BaHg4Sb2 (C2/m)

This crystal was derived from BaIn4Sb2 (C2/m) by replacing In by Hg.

The geometry is from PBEsol (GPAW, 550 eV cutoff) under symmetry constraints. Values from the machine-learned potential MACE-MPA-0 and N12 (VASP) follow a separate relaxation.

Computing times, on virtual CPUs of a shared AMD EPYC server
Method | k-points | One run
PBEsol (GPAW) | 8×8×5 | 2.8 min on 8 CPUs
N12 (VASP) | 8×8×5 | not given
r2SCAN (GPAW) | 8×8×5 | 7.3 min on 8 CPUs
HSE06 (VASP) | 5×5×3 | not given
MACE-MPA-0 | n/a | under 1 s on 1 CPU
One run is the wall time to compute the 7-atom cell from scratch, at fixed geometry with those k-points, plus any analysis of its bands, orbitals and charges, which differs between methods.

The cell's proportions changed by 35% as it relaxed. N12 is a nonseparable gradient functional of the Minnesota family, fitted to molecules and solids. The density of states is a broadened average over interpolated bands, and can be 20% or more from the value at the Fermi level itself.

Formation energy (eV/atom): PBEsol gives −0.309, MACE-MPA-0 gives −0.247, N12 gives −0.220
Volume per atom (Å³): PBEsol gives 27.68, MACE-MPA-0 gives 30.94, N12 gives 28.14
Bulk modulus (GPa): MACE-MPA-0 gives 25
Density of states at E_F (states/eV per atom): PBEsol gives 0.39, N12 gives 0.40

It has no band gap in PBEsol. r2SCAN in the program VASP has no result, as its relaxation didn't settle in 14 steps.

At 0 K, MACE-MPA-0 finds a vibration that is very soft or unstable.

Monoclinic, C2/m (No. 12), with a = 11.799 Å, b = 5.568 Å, c = 7.281 Å, β = 125.9°
Hg 4i (0.1459, 0, 0.686), 4i (0.3268, 0, 0.550)
Sb 4i (0.3699, 0, 0.185)
Ba 2a (0, 0, 0)